Computed properties of Hf3Pd5 (P4/mmm)

Hf3Pd5 was modelled from Ti3Pd5 (P4/mmm) by replacing Ti by Hf.

Method
The geometry is from r2SCAN (VASP, 450 eV cutoff) under symmetry constraints. Single-point runs followed with the hybrid HSE06 (VASP). Values from PBEsol (VASP) and the machine-learned potential PET-OMAD-S follow a separate relaxation.

Computing times, on virtual CPUs of a shared Intel Xeon server
Method | k-points | One run
r2SCAN (VASP) | 12×12×4 | 4 min on 2 CPUs
PBEsol (VASP) | 12×12×4 | 2.9 min on 1 CPU
MS2 (VASP) | 12×12×4 | 3 min on 4 CPUs
HSE06 (VASP) | 10×10×4 | 37 min on 16 CPUs
PET-OMAD-S | n/a | under 1 s on 1 CPU
One run is the wall time to compute the 8-atom cell from scratch, at fixed geometry with those k-points, plus any analysis of its bands, orbitals and charges, which differs between methods. HSE06 (VASP) takes its exact exchange from every second k-point along each axis.

HSE06 tends to make a metal's bands too wide and its moments too large, so a GGA is often nearer to measurement. The density of states is a broadened average over interpolated bands, and can be 20% or more from the value at the Fermi level itself.

Structure
The crystal is tetragonal, P4/mmm (No. 123), with a = 3.418 Å, c = 11.713 Å. Its sites are Hf 1a (0, 0, 0), 2h (1/2, 1/2, 0.3605); Pd 1b (0, 0, 1/2), 2g (0, 0, 0.2531), 2h (1/2, 1/2, 0.1201).

Properties
Property | r2SCAN | HSE06 | PBEsol | PET-OMAD-S
Formation energy (eV/atom) | −0.822 | n/a | −0.805 | −0.794
Volume per atom (Å³) | 17.10 | n/a | 16.75 | 16.83
Bulk modulus (GPa) | 174 | n/a | 179 | 160
Density of states at E_F (states/eV per atom) | 0.47 | 0.34 | 0.49 | n/a
Shear modulus (GPa) | 58 | n/a | 57 | 48
Debye temperature from elasticity (K) | 274 | n/a | 272 | 250
Highest phonon at Γ (cm⁻¹) | n/a | n/a | 187 | 184

It has no band gap in r2SCAN, and the states at the Fermi level are mainly Hf d, Pd d and Pd p. It has none in HSE06 either.

Stability
At 0 K, PBEsol finds no imaginary vibration at the zone centre, though PET-OMAD-S finds a vibration that is very soft or unstable.